Crystal record: VCrN2 (P63/mmc)

This crystal was built from VMoN2 (P63/mmc; itself made from MoN by substitution) by replacing Mo by Cr.

Our DFT code relaxed the cell in PBE, with our DFT code's soft PAW datasets, plane waves to 420 eV, Gaussian smearing of 0.1 eV. A copy was also relaxed with the machine-learned potential PET-OMat-S.

Computing times, on virtual CPUs of a shared Intel Xeon (Granite Rapids) server
Method | k-points | One run
PBE (our DFT code) | 15×15×3 | 18 s on 1 CPU
r2SCAN (VASP) | 15×15×3 | not given
PET-OMat-S | n/a | under 1 s on 1 CPU
One run is the wall time to compute the 8-atom cell from scratch, at fixed geometry with those k-points, plus any analysis of its bands, orbitals and charges, which differs between methods.

The density of states is a broadened average over interpolated bands, and can be 20% or more from the value at the Fermi level itself. The properties listed below are for a state without spin. Of similar compositions that were left so, about one in seven turned out to have a magnetic state that lies lower, so the missing moment may come from the set-up.

Hexagonal, P63/mmc (No. 194), with a = 2.722 Å, c = 10.418 Å
N 4f (1/3, 2/3, 0.1242)
V 2b (0, 0, 1/4)
Cr 2a (0, 0, 0)

At 0 K, PBE finds no imaginary vibration at the zone centre.

Property | PBE | PET-OMat-S
Formation energy (eV/atom) | −0.827 | −0.904
Volume per atom (Å³) | 8.35 | 8.40
Bulk modulus (GPa) | n/a | 307
Density of states at E_F (states/eV per atom) | 0.43 | n/a
Highest phonon at Γ (cm⁻¹) | 664 | 690

It has no band gap in PBE, and the states at the Fermi level are mainly Cr d and V d.